Crystal record: Rb2LiRhF6 (P-3m1)

This crystal was derived from Rb2LiRhCl6 (P-3m1) by replacing Cl by F.

How was it computed?
The geometry is from PBEsol (ABINIT, 26 Ha cutoff) under symmetry constraints. Single-point runs followed with the hybrid HSE06@PBE (GPAW) and mBJ (VASP). Values from the machine-learned potential PET-MAD-S 1.6 follow a separate relaxation.

Computing times, on virtual CPUs of a shared server
Method | k-points | One run
PBEsol (ABINIT) | 5×5×5 | 84 s on 12 CPUs
mBJ (VASP) | 5×5×5 | not given
HSE06@PBE (GPAW) | 3×3×3 | not given
PET-MAD-S 1.6 | n/a | under 1 s on 1 CPU
One run is the wall time to compute the 10-atom cell from scratch, at fixed geometry with those k-points, plus any analysis of its bands, orbitals and charges, which differs between methods.

Where are the atoms?
The crystal is trigonal (P-3m1). Its primitive cell in extended XYZ format, in Å:
10
Lattice="5.9146 0 0 -2.9573 5.1222 0 0 0 5.1001" pbc="T T T"
Li 0 0 0
F 4.577 0.772 1.311
F -1.62 4.35 3.789
F 2.957 3.578 1.311
F 0 1.544 3.789
F 1.337 0.772 1.311
F 1.62 4.35 3.789
Rb 0 3.415 1.264
Rb 2.957 1.707 3.836
Rh 0 0 2.55

What is known of its stability?
At 0 K, PET-MAD-S 1.6 finds no imaginary vibration in a supercell of 80 atoms.

What does the calculation predict?
Band gap (eV): PBEsol gives 2.17, HSE06@PBE gives 4.58, mBJ gives 4.19
Formation energy (eV/atom): PBEsol gives −2.383, PET-MAD-S 1.6 gives −2.665
Volume per atom (Å³): PBEsol gives 15.45, PET-MAD-S 1.6 gives 15.27
Bulk modulus (GPa): PET-MAD-S 1.6 gives 30

In PBEsol the gap is nearly direct; the valence edge is mainly Rh d and F p; the conduction edge is mainly Rh d and F p.